Monoclinic B6N5As from first principles

This crystal was built from B6N5P (Cm; itself made from BN by substitution) by replacing P by As.

Structure relaxed by PBE+D3(BJ) in the program VASP.

Computing times, on virtual CPUs of a shared server
Method | k-points | One run
PBE+D3(BJ) (VASP) | 12×12×12 | 3.4 min on 12 CPUs
r2SCAN+D3(BJ) (VASP) | 12×12×12 | 10 min on 16 CPUs
One run is the wall time to compute the 12-atom cell from scratch, at fixed geometry with those k-points, plus any analysis of its bands, orbitals and charges, which differs between methods.

A machine-learned potential finds that this structure, once disturbed, distorts and gains at least 60 meV per atom. The density of states is a broadened average over interpolated bands, and can be 20% or more from the value at the Fermi level itself.

The crystal is monoclinic (Cm). Its primitive cell in POSCAR format:
B6N5As
1.0
0 -2.5513 0
-6.5492 1.2757 -0.2501
-2.4308 1.2757 -8.3587
B N As
6 5 1
Direct
0.7844 0.3495 0.2193
0.8931 0.0052 0.781
0.1174 0.0162 0.2185
0.205 0.6315 0.7784
0.4519 0.6817 0.222
0.5674 0.292 0.8428
0.6718 0.1284 0.2153
0.6693 0.5203 0.8183
0.0074 0.7919 0.2229
0.0117 0.1854 0.8379
0.3403 0.4592 0.2214
0.2805 0.9386 0.6224

Property | PBE+D3(BJ)
Formation energy (eV/atom) | −0.767
Volume per atom (Å³) | 11.51
Density of states within 0.4 eV of E_F (states/eV per atom) | 0.12

It has no band gap in PBE+D3(BJ).